Computed properties of Mg2AuGaS4 (I-42m)

Mg2AuGaS4 was built from Mg2AgGaS4 (I-42m) by replacing Ag by Au.

Method
Our DFT code relaxed the cell in r2SCAN, with our DFT code's soft PAW datasets, plane waves to 500 eV, Gaussian smearing of 0.02 eV. A copy was also relaxed with the hybrid HSE06 (VASP) and PBEsol (our DFT code).

Computing times, on virtual CPUs of a shared Intel Xeon server
Method | k-points | One run
r2SCAN (our DFT code) | 6×6×6 | 3.8 min on 1 CPU
PBEsol (our DFT code) | 6×6×6 | 73 s on 1 CPU
r2SCAN+rVV10+SOC (our DFT code) | 6×6×6 | 4.1 min on 2 CPUs
PBE0 (VASP) | 3×3×3 | not given
HSE06 (VASP) | 3×3×3 | not given
One run is the wall time to compute the 8-atom cell from scratch, at fixed geometry with those k-points, plus any analysis of its bands, orbitals and charges, which differs between methods. Semilocal runs correct the energies, forces and stresses of PBE0 (VASP) and HSE06 (VASP) for a coarse k-mesh, and a single run's time leaves them out.

A machine-learned potential finds that this structure, once disturbed, distorts and gains at least 7 meV per atom. The formation energy's elemental references include the S8 molecule. The HSE06 k-mesh is coarse, which can put its gap about 0.05 eV off.

Structure
The crystal is tetragonal (I-42m). Its primitive cell in fractional coordinates:
a, b, c = 6.737, 6.737, 6.737 Å; α, β, γ = 130.05°, 130.05°, 73.33°
Mg 0.25 0.75 0.5
Mg 0.75 0.25 0.5
S 0.1465 0.6084 0
S 0.3916 0.3916 0.5381
S 0.6084 0.1465 0
S 0.8535 0.8535 0.4619
Ga 0.5 0.5 0
Au 0 0 0

Stability
At 0 K, r2SCAN finds it unstable, with imaginary vibration at the zone centre (down to 33i cm⁻¹).

Properties
Method | Band gap (eV) | Formation energy (eV/atom) | Volume per atom (Å³) | Harmonic-mean electron mass (m_e)
r2SCAN | 1.85 | −1.073 | 21.87 | 0.217
HSE06 | 2.54 | −1.006 | 21.89 | 0.216
PBEsol | 1.40 | −0.909 | 21.56 | 0.183

In r2SCAN the gap is indirect; the valence edge is mainly S p and Au d. PBE0 typically makes a semiconductor's gap 0.5 eV too wide. The hybrid PBE0 in the program VASP disagrees on the band gap, giving 3.21 eV. HLE16 in the program VASP disagrees on the harmonic-mean electron mass, giving 0.308 m_e.